Relaxed structures: SnGeSi4

A uniaxial stress strained SnGeSi4 along [1-100]. Positive strain is tensile. Indices refer to the conventional cell of the ordered crystal (P3m1). The atoms and the rest of the lattice relaxed, so that the only stress is the imposed one.

SnGeSi4 (P3m1), relaxed in PBE (our DFT code):
{"group": "P3m1", "cell": {"a": 4.037, "c": 9.916}, "sites": [["Ge", "1b", "1/3", "2/3", 0.0918], ["Si", "1a", 0, 0, 0.4828], ["Si", "1b", "1/3", "2/3", 0.8479], ["Si", "1c", "2/3", "1/3", 0.1707], ["Si", "1c", "2/3", "1/3", 0.4095], ["Sn", "1a", 0, 0, 0.7473]]}

SnGeSi4 (P3m1), relaxed in LDA (CP2K):
{"group": "P3m1", "cell": {"a": 3.957, "c": 9.705}, "sites": [["Ge", "1b", "1/3", "2/3", 0.0911], ["Si", "1a", 0, 0, 0.4842], ["Si", "1b", "1/3", "2/3", 0.847], ["Si", "1c", "2/3", "1/3", 0.1697], ["Si", "1c", "2/3", "1/3", 0.4099], ["Sn", "1a", 0, 0, 0.7481]]}

SnGeSi4 (P3m1), -1.5% uniaxial strain along [1-100], relaxed in PBE (our DFT code):
{"group": "Cm", "cell": {"a": 6.888, "b": 4.054, "c": 9.94, "beta": 90.29}, "sites": [["Ge", "2a", 0.3325, 0, 0.9083], ["Si", "2a", 0.0006, 0, 0.5172], ["Si", "2a", 0.1661, 0.5, 0.5908], ["Si", "2a", 0.1672, 0.5, 0.8289], ["Si", "2a", 0.3346, 0, 0.1514], ["Sn", "2a", 0.4991, 0.5, 0.2534]]}

SnGeSi4 (P3m1), -1.5% uniaxial strain along [1-100], relaxed in LDA (CP2K):
{"group": "Cm", "cell": {"a": 6.751, "b": 3.974, "c": 9.728, "beta": 90.31}, "sites": [["Ge", "2a", 0.3324, 0, 0.909], ["Si", "2a", 0.0007, 0, 0.5157], ["Si", "2a", 0.1661, 0.5, 0.5903], ["Si", "2a", 0.1671, 0.5, 0.83], ["Si", "2a", 0.3345, 0, 0.1523], ["Sn", "2a", 0.4991, 0.5, 0.2526]]}

SnGeSi4 (P3m1), -0.75% uniaxial strain along [1-100], relaxed in PBE (our DFT code):
{"group": "Cm", "cell": {"a": 6.94, "b": 4.045, "c": 9.927, "beta": 90.12}, "sites": [["Ge", "2a", 0.3329, 0, 0.9084], ["Si", "2a", 0.0003, 0, 0.5171], ["Si", "2a", 0.1665, 0.5, 0.5906], ["Si", "2a", 0.1668, 0.5, 0.8291], ["Si", "2a", 0.3339, 0, 0.1518], ["Sn", "2a", 0.4996, 0.5, 0.253]]}

SnGeSi4 (P3m1), -0.75% uniaxial strain along [1-100], relaxed in LDA (CP2K):
{"group": "Cm", "cell": {"a": 6.802, "b": 3.965, "c": 9.716, "beta": 90.13}, "sites": [["Ge", "2a", 0.3329, 0, 0.909], ["Si", "2a", 0.0004, 0, 0.5157], ["Si", "2a", 0.1665, 0.5, 0.5902], ["Si", "2a", 0.1668, 0.5, 0.8302], ["Si", "2a", 0.3338, 0, 0.1527], ["Sn", "2a", 0.4996, 0.5, 0.2522]]}

SnGeSi4 (P3m1), +0.75% uniaxial strain along [1-100], relaxed in PBE (our DFT code):
{"group": "Cm", "cell": {"a": 7.045, "b": 4.03, "c": 9.905, "beta": 90.12}, "sites": [["Ge", "2a", 0.1663, 0.5, 0.9081], ["Si", "2a", 0.0003, 0, 0.5173], ["Si", "2a", 0.1672, 0.5, 0.1523], ["Si", "2a", 0.3332, 0, 0.5904], ["Si", "2a", 0.3335, 0, 0.8294], ["Sn", "2a", 0.4996, 0.5, 0.2524]]}

SnGeSi4 (P3m1), +0.75% uniaxial strain along [1-100], relaxed in LDA (CP2K):
{"group": "Cm", "cell": {"a": 6.905, "b": 3.949, "c": 9.694, "beta": 90.12}, "sites": [["Ge", "2a", 0.1663, 0.5, 0.9088], ["Si", "2a", 0.0003, 0, 0.5159], ["Si", "2a", 0.1671, 0.5, 0.1532], ["Si", "2a", 0.3332, 0, 0.5899], ["Si", "2a", 0.3335, 0, 0.8305], ["Sn", "2a", 0.4996, 0.5, 0.2517]]}

SnGeSi4 (P3m1), +1.5% uniaxial strain along [1-100], relaxed in PBE (our DFT code):
{"group": "Cm", "cell": {"a": 7.097, "b": 4.023, "c": 9.894, "beta": 90.23}, "sites": [["Ge", "2a", 0.1659, 0.5, 0.908], ["Si", "2a", 0.0005, 0, 0.5174], ["Si", "2a", 0.1676, 0.5, 0.1526], ["Si", "2a", 0.333, 0, 0.5903], ["Si", "2a", 0.3337, 0, 0.8296], ["Sn", "2a", 0.4992, 0.5, 0.2521]]}

SnGeSi4 (P3m1), +1.5% uniaxial strain along [1-100], relaxed in r2SCAN (our DFT code):
{"group": "Cm", "cell": {"a": 7.043, "b": 3.992, "c": 9.819, "beta": 90.23}, "sites": [["Ge", "2a", 0.1659, 0.5, 0.9083], ["Si", "2a", 0.0006, 0, 0.5169], ["Si", "2a", 0.1676, 0.5, 0.1524], ["Si", "2a", 0.333, 0, 0.5903], ["Si", "2a", 0.3337, 0, 0.8302], ["Sn", "2a", 0.4992, 0.5, 0.2519]]}

SnGeSi4 (P3m1), +1.5% uniaxial strain along [1-100], relaxed in LDA (CP2K):
{"group": "Cm", "cell": {"a": 6.956, "b": 3.942, "c": 9.682, "beta": 90.23}, "sites": [["Ge", "2a", 0.1659, 0.5, 0.9086], ["Si", "2a", 0.0007, 0, 0.5161], ["Si", "2a", 0.1676, 0.5, 0.1535], ["Si", "2a", 0.333, 0, 0.5898], ["Si", "2a", 0.3337, 0, 0.8306], ["Sn", "2a", 0.4992, 0.5, 0.2514]]}

SnGeSi4 (P3m1), +1.5% uniaxial strain along [1-100], other dimensions held, relaxed in PBE (our DFT code):
{"group": "Cm", "cell": {"a": 7.097, "b": 4.037, "c": 9.916, "beta": 90.0}, "sites": [["Ge", "2a", 0.1659, 0.5, 0.9081], ["Si", "2a", 0.0007, 0, 0.5174], ["Si", "2a", 0.1674, 0.5, 0.1526], ["Si", "2a", 0.3333, 0, 0.5903], ["Si", "2a", 0.3336, 0, 0.8296], ["Sn", "2a", 0.4991, 0.5, 0.252]]}

SnGeSi4 (P3m1), +1.5% uniaxial strain along [1-100], other dimensions held, relaxed in LDA (CP2K):
{"group": "Cm", "cell": {"a": 6.956, "b": 3.957, "c": 9.705, "beta": 90.0}, "sites": [["Ge", "2a", 0.1659, 0.5, 0.9087], ["Si", "2a", 0.0008, 0, 0.516], ["Si", "2a", 0.1674, 0.5, 0.1535], ["Si", "2a", 0.3332, 0, 0.5899], ["Si", "2a", 0.3336, 0, 0.8306], ["Sn", "2a", 0.4991, 0.5, 0.2514]]}
